Relaxed structures: Cr2RhN

Films of Cr2RhN with (11-20) faces were cut to different thicknesses. Each has the bulk's composition, and bare surfaces. Indices refer to the conventional cell of the ordered crystal (R3m). The in-plane lattice was held at the bulk's, and all atoms relaxed.

Cr2RhN (R3m), relaxed in PBEsol:
{"group": "R3m", "cell": {"a": 2.68, "c": 19.685}, "sites": [["Cr", "3a", 0, 0, 0.0001], ["Cr", "3a", 0, 0, 0.2134], ["N", "3a", 0, 0, 0.6061], ["Rh", "3a", 0, 0, 0.4428]]}

Cr2RhN (R3m), relaxed in r2SCAN+rVV10:
{"group": "R3m", "cell": {"a": 2.679, "c": 19.811}, "sites": [["Cr", "3a", 0, 0, 0.7873], ["Cr", "3a", 0, 0, 0.9994], ["N", "3a", 0, 0, 0.3939], ["Rh", "3a", 0, 0, 0.5571]]}

The (11-20) surface of Cr2RhN (R3m), 4.0 Å film, relaxed in r2SCAN:
12
Lattice="6.7961 0.0081 0 -1.0675 4.5295 0 0 0 15.6793" pbc="T T F"
N 0.311 3.974 6.303
Rh 4.55 0.497 6.563
Cr 6.149 2.438 6.638
Cr 2.281 1.044 6.801
N 0.548 1.687 7.84
Rh 4.013 2.797 7.84
Cr 1.391 3.404 7.84
Cr -0.847 4.391 7.84
Cr 2.281 1.044 8.878
Cr 6.149 2.438 9.042
Rh 4.55 0.497 9.117
N 0.311 3.974 9.376

The (11-20) surface of Cr2RhN (R3m), 4.0 Å film, relaxed in PBEsol:
12
Lattice="6.7413 -0.0007 0 -1.0647 4.5176 0 0 0 15.6793" pbc="T T F"
N 0.3 3.967 6.315
Rh 4.504 0.464 6.574
Cr 6.127 2.409 6.632
Cr 2.215 1.053 6.762
N 0.592 1.701 7.84
Rh 3.985 2.746 7.84
Cr 1.402 3.428 7.84
Cr -0.877 4.403 7.84
Cr 2.215 1.053 8.917
Cr 6.127 2.409 9.047
Rh 4.504 0.464 9.105
N 0.3 3.967 9.364

The (11-20) surface of Cr2RhN (R3m), 4.0 Å film, relaxed in r2SCAN+rVV10:
12
Lattice="6.7821 0.009 0 -1.0647 4.5174 0 0 0 15.6793" pbc="T T F"
N 0.31 3.965 6.299
Rh 4.538 0.489 6.565
Cr 6.141 2.43 6.634
Cr 2.269 1.046 6.791
N 0.557 1.688 7.84
Rh 4.008 2.781 7.84
Cr 1.393 3.407 7.84
Cr -0.849 4.381 7.84
Cr 2.269 1.046 8.888
Cr 6.141 2.43 9.045
Rh 4.538 0.489 9.114
N 0.31 3.965 9.38

The (11-20) surface of Cr2RhN (R3m), 5.4 Å film, relaxed in r2SCAN (doubtful):
16
Lattice="6.7961 0.0081 0 -1.0675 4.5295 0 0 0 17.0189" pbc="T T F"
N 0.286 4.077 6.323
Rh 4.634 0.504 6.531
Cr 6.007 2.636 6.564
Cr 2.329 0.954 6.989
N 0.512 1.706 7.381
Cr 1.558 3.258 7.759
Rh 4.01 2.713 7.894
Cr -0.833 4.45 7.942
Rh 4.544 0.448 9.125
Cr -0.299 2.185 9.077
Cr 2.092 0.993 9.26
N -0.022 3.971 9.638
Cr 1.795 3.218 10.03
Cr 6.54 0.371 10.455
Rh 4.101 2.769 10.488
N 0.82 1.813 10.695

The (11-20) surface of Cr2RhN (R3m), 5.4 Å film, relaxed in PBEsol (doubtful):
16
Lattice="6.7413 -0.0007 0 -1.0647 4.5176 0 0 0 17.0189" pbc="T T F"
N 0.241 3.983 6.337
Rh 4.522 0.409 6.58
Cr 2.202 0.995 6.702
Cr 6.116 2.437 6.702
N 0.78 1.748 7.705
Rh 3.944 2.651 7.841
Cr 1.537 3.471 7.835
Cr 0.053 0.004 7.85
Rh 4.476 0.392 9.178
Cr 2.069 1.212 9.184
Cr -0.48 2.263 9.169
N 0.248 4.006 9.314
Cr 6.648 0.178 10.317
Cr 1.669 3.253 10.317
Rh 3.99 2.668 10.439
N 0.773 1.724 10.682

The (11-20) surface of Cr2RhN (R3m), 5.4 Å film, relaxed in r2SCAN+rVV10 (doubtful):
16
Lattice="6.7821 0.009 0 -1.0647 4.5174 0 0 0 17.0189" pbc="T T F"
N 0.283 4.069 6.323
Rh 4.629 0.494 6.535
Cr 5.991 2.627 6.562
Cr 2.326 0.955 6.987
N 0.514 1.704 7.382
Cr 1.555 3.256 7.76
Rh 4.004 2.701 7.897
Cr -0.834 4.44 7.943
Rh 4.536 0.443 9.122
Cr -0.302 2.181 9.075
Cr 2.087 0.997 9.259
N -0.019 3.963 9.637
Cr 1.793 3.214 10.032
Cr 6.524 0.369 10.457
Rh 4.097 2.753 10.484
N 0.816 1.81 10.696

The (11-20) surface of Cr2RhN (R3m), 6.7 Å film, spin-polarized, relaxed in r2SCAN:
20
Lattice="6.7961 0.0081 0 -1.0675 4.5295 0 0 0 18.3586" pbc="T T F"
Cr 2.186 1.272 6.204
Cr 6.186 2.352 6.274
N 0.306 4.059 6.334
Rh 4.56 0.246 6.548
N 0.752 1.787 7.654
Cr 1.561 3.539 7.733
Cr -1.031 4.519 7.7
Rh 3.989 2.528 7.78
Rh 4.517 0.257 9.179
Cr 2.13 1.32 9.179
Cr -0.515 2.237 9.179
N 0.245 4.055 9.179
Rh 3.989 2.528 10.578
Cr 1.561 3.539 10.626
N 0.752 1.787 10.704
Cr -1.031 4.519 10.659
Rh 4.56 0.246 11.81
N 0.306 4.059 12.025
Cr 6.186 2.352 12.084
Cr 2.186 1.272 12.154

The (11-20) surface of Cr2RhN (R3m), 6.7 Å film, spin-polarized, relaxed in PBEsol (doubtful):
20
Lattice="6.7413 -0.0007 0 -1.0647 4.5176 0 0 0 18.3586" pbc="T T F"
N 0.238 3.974 6.272
Rh 4.555 0.351 6.595
Cr 2.144 1.08 6.57
Cr 6.099 2.406 6.676
N 0.774 1.757 7.742
Cr 1.508 3.533 7.748
Rh 3.941 2.603 7.849
Cr -0.958 4.463 7.787
Rh 4.48 0.314 9.179
Cr 2.093 1.285 9.179
Cr -0.541 2.318 9.179
N 0.348 4.03 9.179
Rh 3.941 2.603 10.51
N 0.774 1.757 10.617
Cr 1.508 3.533 10.611
Cr -0.958 4.463 10.571
Cr 6.099 2.406 11.683
Rh 4.555 0.351 11.764
Cr 2.144 1.08 11.788
N 0.238 3.974 12.087

The (11-20) surface of Cr2RhN (R3m), 6.7 Å film, spin-polarized, relaxed in r2SCAN+rVV10:
20
Lattice="6.7821 0.009 0 -1.0647 4.5174 0 0 0 18.3586" pbc="T T F"
Cr 2.183 1.273 6.212
Cr 6.171 2.347 6.282
N 0.309 4.049 6.34
Rh 4.548 0.242 6.552
N 0.749 1.783 7.658
Cr 1.563 3.531 7.742
Cr -1.03 4.506 7.704
Rh 3.982 2.521 7.79
Rh 4.506 0.258 9.179
Cr 2.122 1.318 9.179
Cr -0.513 2.228 9.179
N 0.244 4.045 9.179
Rh 3.982 2.521 10.568
Cr 1.563 3.531 10.617
N 0.749 1.783 10.701
Cr -1.03 4.506 10.654
Rh 4.548 0.242 11.807
N 0.309 4.049 12.018
Cr 2.183 1.273 12.147
Cr 6.171 2.347 12.076

The (11-20) surface of Cr2RhN (R3m), 8.0 Å film, relaxed in r2SCAN:
24
Lattice="6.7961 0.0081 0 -1.0675 4.5295 0 0 0 19.6982" pbc="T T F"
N 0.177 3.924 6.214
Rh 4.529 0.416 6.585
Cr 2.21 0.892 6.582
Cr 6.128 2.346 6.728
N 0.891 1.739 7.668
Cr -0.933 4.456 7.74
Cr 1.438 3.591 7.841
Rh 3.988 2.658 7.869
Cr -0.533 2.361 9.024
Rh 4.544 0.349 9.164
Cr 2.177 1.353 9.168
N 0.274 4.094 9.232
N 0.808 1.829 10.466
Rh 4.011 2.613 10.534
Cr 1.643 3.618 10.53
Cr 0.001 0.096 10.674
Rh 4.521 0.393 11.83
Cr 1.972 1.327 11.857
Cr -0.4 2.191 11.958
N 0.357 4.003 12.03
Cr 6.662 0.081 12.97
Rh 3.995 2.681 13.113
Cr 1.677 3.156 13.116
N 0.711 1.659 13.485

The (11-20) surface of Cr2RhN (R3m), 8.0 Å film, relaxed in PBEsol:
24
Lattice="6.7413 -0.0007 0 -1.0647 4.5176 0 0 0 19.6982" pbc="T T F"
N 0.191 3.928 6.228
Rh 4.489 0.385 6.603
Cr 2.15 0.947 6.58
Cr 6.101 2.349 6.705
N 0.856 1.739 7.69
Cr 1.439 3.566 7.825
Cr -0.937 4.458 7.755
Rh 3.962 2.629 7.878
Cr -0.513 2.343 9.075
Rh 4.505 0.322 9.167
Cr 2.137 1.323 9.174
N 0.275 4.076 9.217
N 0.807 1.818 10.481
Rh 3.973 2.58 10.531
Cr 1.605 3.582 10.524
Cr 0.019 0.084 10.623
Rh 4.495 0.371 11.82
Cr 1.971 1.307 11.873
Cr -0.405 2.199 11.944
N 0.323 3.998 12.008
Cr 6.633 0.09 12.994
Rh 3.957 2.643 13.096
Cr 1.617 3.206 13.118
N 0.723 1.669 13.47

The (11-20) surface of Cr2RhN (R3m), 8.0 Å film, relaxed in r2SCAN+rVV10:
24
Lattice="6.7821 0.009 0 -1.0647 4.5174 0 0 0 19.6982" pbc="T T F"
N 0.179 3.918 6.219
Rh 4.522 0.409 6.59
Cr 2.204 0.901 6.588
Cr 6.116 2.341 6.727
N 0.884 1.736 7.677
Cr -0.936 4.444 7.749
Cr 1.443 3.582 7.842
Rh 3.978 2.647 7.873
Cr -0.533 2.352 9.032
Rh 4.537 0.345 9.166
Cr 2.175 1.349 9.171
N 0.275 4.083 9.232
N 0.808 1.825 10.466
Rh 4.005 2.604 10.532
Cr 1.642 3.608 10.527
Cr -0.001 0.093 10.666
Rh 4.51 0.389 11.826
Cr 1.975 1.323 11.856
Cr -0.404 2.186 11.949
N 0.352 3.994 12.021
Cr 6.648 0.083 12.971
Rh 3.989 2.668 13.108
Cr 1.671 3.16 13.111
N 0.711 1.659 13.479
